Relaxed structures: CuGaTeS

Biaxial strain was applied to CuGaTeS in the (001) plane. Positive strain is tensile. Indices refer to the conventional cell of the ordered crystal (Cc). The atoms and the rest of the lattice relaxed, so that the only stress is the imposed one.

CuGaTeS (Cc), -2% biaxial strain in the (001) plane, relaxed in HSE06 (VASP):
{"group": "Cc", "cell": {"a": 7.913, "b": 7.916, "c": 6.907, "beta": 123.7}, "sites": [["Cu", "4a", 0.1476, 0.1514, 0.4996], ["Ga", "4a", 0.1051, 0.3915, 0.0004], ["S", "4a", 0.4968, 0.1222, 0.7504], ["Te", "4a", 0.0005, 0.1196, 0.7497]]}

CuGaTeS (Cc), -2% biaxial strain in the (001) plane, relaxed in PBEsol (VASP):
{"group": "Cc", "cell": {"a": 7.806, "b": 7.807, "c": 6.88, "beta": 123.7}, "sites": [["Cu", "4a", 0.1492, 0.1525, 0.4999], ["Ga", "4a", 0.1032, 0.3922, 0.0001], ["S", "4a", 0.4932, 0.1274, 0.7508], ["Te", "4a", 0.0043, 0.1164, 0.7491]]}

CuGaTeS (Cc), -2% biaxial strain in the (001) plane, relaxed in r2SCAN (VASP):
{"group": "Cc", "cell": {"a": 7.863, "b": 7.867, "c": 6.914, "beta": 123.77}, "sites": [["Cu", "4a", 0.1481, 0.152, 0.4998], ["Ga", "4a", 0.1041, 0.3918, 0.0002], ["S", "4a", 0.4949, 0.1252, 0.7505], ["Te", "4a", 0.0029, 0.118, 0.7495]]}

CuGaTeS (Cc), -1% biaxial strain in the (001) plane, relaxed in HSE06 (VASP):
{"group": "Cc", "cell": {"a": 7.994, "b": 7.997, "c": 6.874, "beta": 124.29}, "sites": [["Cu", "4a", 0.1026, 0.1508, 0.5004], ["Ga", "4a", 0.1447, 0.3917, 0.9996], ["S", "4a", 0.2527, 0.378, 0.7497], ["Te", "4a", 0.25, 0.1204, 0.2503]]}

CuGaTeS (Cc), -1% biaxial strain in the (001) plane, relaxed in PBEsol (VASP):
{"group": "Cc", "cell": {"a": 7.886, "b": 7.887, "c": 6.848, "beta": 124.28}, "sites": [["Cu", "4a", 0.1488, 0.1523, 0.4999], ["Ga", "4a", 0.1036, 0.392, 0.0001], ["S", "4a", 0.4934, 0.1271, 0.7507], ["Te", "4a", 0.0041, 0.1167, 0.7493]]}

CuGaTeS (Cc), -1% biaxial strain in the (001) plane, relaxed in r2SCAN (VASP):
{"group": "Cc", "cell": {"a": 7.944, "b": 7.947, "c": 6.883, "beta": 124.35}, "sites": [["Cu", "4a", 0.148, 0.1514, 0.4997], ["Ga", "4a", 0.1042, 0.3919, 0.0003], ["S", "4a", 0.4953, 0.1252, 0.7506], ["Te", "4a", 0.0025, 0.1186, 0.7494]]}

CuGaTeS (Cc), +1% biaxial strain in the (001) plane, relaxed in HSE06 (VASP):
{"group": "Cc", "cell": {"a": 8.156, "b": 8.159, "c": 6.82, "beta": 125.45}, "sites": [["Cu", "4a", 0.1029, 0.1506, 0.5002], ["Ga", "4a", 0.1443, 0.3914, 0.9998], ["S", "4a", 0.2519, 0.3788, 0.7499], ["Te", "4a", 0.2509, 0.1214, 0.2501]]}

CuGaTeS (Cc), +1% biaxial strain in the (001) plane, relaxed in PBEsol (VASP):
{"group": "Cc", "cell": {"a": 8.045, "b": 8.046, "c": 6.784, "beta": 125.48}, "sites": [["Cu", "4a", 0.1483, 0.1521, 0.5], ["Ga", "4a", 0.1042, 0.3916, 0.0001], ["S", "4a", 0.4938, 0.1266, 0.7504], ["Te", "4a", 0.0037, 0.1174, 0.7495]]}

CuGaTeS (Cc), +1% biaxial strain in the (001) plane, relaxed in r2SCAN (VASP):
{"group": "Cc", "cell": {"a": 8.104, "b": 8.108, "c": 6.824, "beta": 125.51}, "sites": [["Cu", "4a", 0.1476, 0.1513, 0.4998], ["Ga", "4a", 0.1047, 0.3914, 0.0002], ["S", "4a", 0.4958, 0.1244, 0.7504], ["Te", "4a", 0.0019, 0.1193, 0.7495]]}

CuGaTeS (Cc), +2% biaxial strain in the (001) plane, relaxed in HSE06 (VASP):
{"group": "Cc", "cell": {"a": 8.236, "b": 8.239, "c": 6.792, "beta": 126.04}, "sites": [["Cu", "4a", 0.147, 0.1504, 0.4999], ["Ga", "4a", 0.1059, 0.3912, 0.0002], ["S", "4a", 0.4985, 0.1208, 0.75], ["Te", "4a", 0.4986, 0.378, 0.2499]]}

CuGaTeS (Cc), +2% biaxial strain in the (001) plane, relaxed in PBEsol (VASP):
{"group": "Cc", "cell": {"a": 8.125, "b": 8.126, "c": 6.753, "beta": 126.09}, "sites": [["Cu", "4a", 0.1481, 0.152, 0.5], ["Ga", "4a", 0.1045, 0.3915, 0.0001], ["S", "4a", 0.494, 0.1263, 0.7503], ["Te", "4a", 0.0034, 0.1177, 0.7496]]}

CuGaTeS (Cc), +2% biaxial strain in the (001) plane, relaxed in r2SCAN (VASP):
{"group": "Cc", "cell": {"a": 8.184, "b": 8.188, "c": 6.795, "beta": 126.1}, "sites": [["Cu", "4a", 0.1475, 0.1511, 0.4998], ["Ga", "4a", 0.105, 0.3912, 0.0002], ["S", "4a", 0.4961, 0.1241, 0.7503], ["Te", "4a", 0.0015, 0.1198, 0.7496]]}

CuGaTeS (Cc), +2% biaxial strain in the (001) plane, other dimensions held, relaxed in HSE06 (VASP):
{"group": "Cc", "cell": {"a": 8.236, "b": 8.239, "c": 6.894, "beta": 125.39}, "sites": [["Cu", "4a", 0.1465, 0.1501, 0.4997], ["Ga", "4a", 0.106, 0.3913, 0.0003], ["S", "4a", 0.4991, 0.1204, 0.7501], ["Te", "4a", 0.4984, 0.3777, 0.2499]]}

CuGaTeS (Cc), +2% biaxial strain in the (001) plane, other dimensions held, relaxed in PBEsol (VASP):
{"group": "Cc", "cell": {"a": 8.125, "b": 8.126, "c": 6.861, "beta": 125.41}, "sites": [["Cu", "4a", 0.1481, 0.1518, 0.5], ["Ga", "4a", 0.1044, 0.3916, 0], ["S", "4a", 0.4942, 0.1266, 0.7504], ["Te", "4a", 0.0034, 0.1178, 0.7495]]}

CuGaTeS (Cc), +2% biaxial strain in the (001) plane, other dimensions held, relaxed in r2SCAN (VASP):
{"group": "Cc", "cell": {"a": 8.184, "b": 8.188, "c": 6.899, "beta": 125.47}, "sites": [["Cu", "4a", 0.1473, 0.1508, 0.4999], ["Ga", "4a", 0.1049, 0.3914, 0.0001], ["S", "4a", 0.4964, 0.1241, 0.7504], ["Te", "4a", 0.0014, 0.1199, 0.7496]]}
